Relaxed structures: MgPt2Al

The outermost plane of Mg on both faces of a (001) film of MgPt2Al was replaced by Zn, Ag or Cd. The film has 16 atoms in its cell. They relaxed, at the in-plane lattice that an earlier step gave it.

A (001) film of MgPt2Al, about 10 Å thick (on the ordered crystal's own axes), relaxed in PBEsol (VASP):
16
Lattice="4.9095 0 0 0 4.9447 0 0 0 21.4772" pbc="T T F"
Mg 2.872 1.655 6.405
Pt 0.395 0.644 6.884
Al 0.304 3.159 7.406
Pt 2.846 4.143 7.517
Pt 1.859 1.846 8.951
Al 4.233 0.805 9.096
Mg 1.793 4.299 9.943
Pt 4.243 3.227 9.965
Pt 0.167 0.754 11.512
Mg 2.618 1.827 11.534
Al 0.177 3.277 12.381
Pt 2.552 4.319 12.526
Pt 1.564 1.671 13.96
Al 4.106 0.687 14.072
Pt 4.015 3.116 14.593
Mg 1.538 4.128 15.072

A (001) film of MgPt2Al, about 10 Å thick (on the ordered crystal's own axes), with Zn for the outermost Mg, relaxed in PBEsol (VASP):
16
Lattice="4.9095 0 0 0 4.9447 0 0 0 21.6664" pbc="T T F"
Zn 2.898 1.619 6.748
Pt 0.394 0.676 6.964
Al 0.267 3.177 7.488
Pt 2.8 4.122 7.603
Pt 1.791 1.857 9.1
Al 4.206 0.796 9.186
Mg 1.781 4.303 10.03
Pt 4.232 3.23 10.067
Pt 0.179 0.758 11.6
Mg 2.629 1.831 11.637
Al 0.204 3.268 12.481
Pt 2.619 4.329 12.567
Pt 1.611 1.65 14.063
Al 4.143 0.705 14.179
Pt 4.016 3.148 14.703
Zn 1.513 4.091 14.919

A (001) film of MgPt2Al, about 10 Å thick (on the ordered crystal's own axes), with Ag for the outermost Mg, relaxed in PBEsol (VASP):
16
Lattice="4.9095 0 0 0 4.9447 0 0 0 21.6664" pbc="T T F"
Ag 2.929 1.731 6.458
Pt 0.46 0.571 6.993
Al 0.254 3.095 7.457
Pt 2.846 4.189 7.678
Pt 1.818 1.862 9.067
Al 4.225 0.813 9.158
Mg 1.78 4.297 10.044
Pt 4.23 3.221 10.087
Pt 0.18 0.749 11.58
Mg 2.631 1.824 11.622
Al 0.185 3.285 12.509
Pt 2.592 4.334 12.599
Pt 1.564 1.717 13.988
Al 4.156 0.623 14.21
Pt 3.95 3.044 14.674
Ag 1.482 4.203 15.208

A (001) film of MgPt2Al, about 10 Å thick (on the ordered crystal's own axes), with Cd for the outermost Mg, relaxed in PBEsol (VASP):
16
Lattice="4.9095 0 0 0 4.9447 0 0 0 21.6664" pbc="T T F"
Cd 2.929 1.7 6.328
Pt 0.453 0.636 6.946
Al 0.323 3.162 7.513
Pt 2.871 4.177 7.626
Pt 1.901 1.838 9.027
Al 4.288 0.785 9.173
Pt 4.266 3.193 10.046
Mg 1.82 4.288 10.051
Pt 0.144 0.721 11.62
Mg 2.59 1.816 11.615
Al 0.123 3.257 12.494
Pt 2.509 4.31 12.639
Pt 1.539 1.705 14.041
Al 4.087 0.69 14.154
Pt 3.957 3.108 14.72
Cd 1.481 4.172 15.338
